Relaxed structures: VIr5

Films of VIr5 were cut with (010) or (100) faces. Each has the bulk's composition, and bare surfaces. The in-plane lattice was held at the bulk's, and all atoms relaxed.

The (010) surface of VIr5 (Cmmm), 11.4 Å film, relaxed in r2SCAN:
12
Lattice="3.8334 0 0 0 3.8206 0 0 0 22.4507" pbc="T T F"
Ir 0 0 6.584
Ir 1.917 1.91 6.587
V 0 1.91 8.252
Ir 1.917 0 8.384
Ir 0 0 10.237
Ir 1.917 1.91 10.259
Ir 1.917 0 12.192
Ir 0 1.91 12.213
Ir 1.917 1.91 14.067
V 0 0 14.199
Ir 1.917 0 15.863
Ir 0 1.91 15.866

The (010) surface of VIr5 (Cmmm), 11.4 Å film, relaxed in PBEsol:
12
Lattice="3.8153 0 0 0 3.8058 0 0 0 22.4507" pbc="T T F"
Ir 0 0 6.597
Ir 1.908 1.903 6.6
V 0 1.903 8.269
Ir 1.908 0 8.393
Ir 0 0 10.243
Ir 1.908 1.903 10.261
Ir 1.908 0 12.189
Ir 0 1.903 12.208
Ir 1.908 1.903 14.058
V 0 0 14.182
Ir 1.908 0 15.851
Ir 0 1.903 15.853
